Computed properties of TiReFeNi (P4mm)

TiReFeNi was built from TiReFeCo (P4mm; itself made from CoFe by substitution) by replacing Co by Ni.

How was it computed?
LDA: plane-wave DFT (VASP), gave the structure
MACE-MPA-0: machine-learned potential, relaxed for itself
TPSS: meta-GGA DFT (VASP), at the LDA geometry

Computing times, on virtual CPUs of a shared server
Method | k-points | One run
LDA (VASP) | 12×12×6 | 3.5 min on 1 CPU
TPSS (VASP) | 12×12×6 | 12 min on 2 CPUs
MACE-MPA-0 | n/a | under 1 s on 1 CPU
One run is the wall time to compute the 4-atom cell from scratch, at fixed geometry with those k-points, plus any analysis of its bands, orbitals and charges, which differs between methods.

The density of states is a broadened average over interpolated bands, and can be 20% or more from the value at the Fermi level itself. Bulk TiReFeNi was computed with parallel spins. At its relaxed geometry under LDA, the lower of two antiparallel starts ends within 15 meV per magnetic atom, so the true order is left open.

Where are the atoms?
data_TiReFeNi
_symmetry_space_group_name_H-M 'P4mm'
_symmetry_Int_Tables_number 99
_cell_length_a 3.003
_cell_length_b 3.003
_cell_length_c 5.456
_cell_angle_alpha 90
_cell_angle_beta 90
_cell_angle_gamma 90
loop_
_atom_site_label
_atom_site_fract_x
_atom_site_fract_y
_atom_site_fract_z
Ti1 0.5 0.5 0.2257
Fe1 0 0 0.9911
Ni1 0.5 0.5 0.756
Re1 0 0 0.5272

What is known of its stability?
At 0 K, MACE-MPA-0 finds it unstable, with imaginary vibration in a supercell of 16 atoms (down to 85i cm⁻¹).

What does the calculation predict?
Property | Method and value
Formation energy (eV/atom) | LDA gives −0.081, MACE-MPA-0 gives −0.048
Spin moment per atom (μB) | LDA gives 0.21, TPSS gives 0.35
Volume per atom (Å³) | LDA gives 12.30, MACE-MPA-0 gives 13.07
Bulk modulus (GPa) | MACE-MPA-0 gives 182
Density of states at E_F (states/eV per atom) | LDA gives 1.27, TPSS gives 1.11

It has no band gap in LDA. In Quantum ESPRESSO, LDA gives a spin moment per atom of 0.28 μB.